Relaxed structures: PbTe

In PbTe, one Pb atom in 16 was replaced by Ag, In or Bi. All runs used one cell of 32 atoms, in which the atoms and the lattice relaxed.

Ag substituting for Pb in PbTe (Fm-3m), 1 in 16, relaxed in PBEsol (VASP):
{"group": "Im-3m", "cell": {"a": 12.794}, "sites": [["Ag", "2a", 0, 0, 0], ["Pb", "6b", 0, 0, 0.5], ["Pb", "24h", 0, 0.2487, 0.2487], ["Te", "8c", 0.25, 0.25, 0.25], ["Te", "12d", 0, 0.25, 0.5], ["Te", "12e", 0, 0, 0.24]]}

In substituting for Pb in PbTe (Fm-3m), 1 in 16, spin-polarized, relaxed in PBEsol (VASP):
{"group": "Im-3m", "cell": {"a": 12.862}, "sites": [["In", "2a", 0, 0, 0], ["Pb", "6b", 0, 0, 0.5], ["Pb", "24h", 0, 0.25, 0.25], ["Te", "8c", 0.25, 0.25, 0.25], ["Te", "12d", 0, 0.25, 0.5], ["Te", "12e", 0, 0, 0.2459]]}
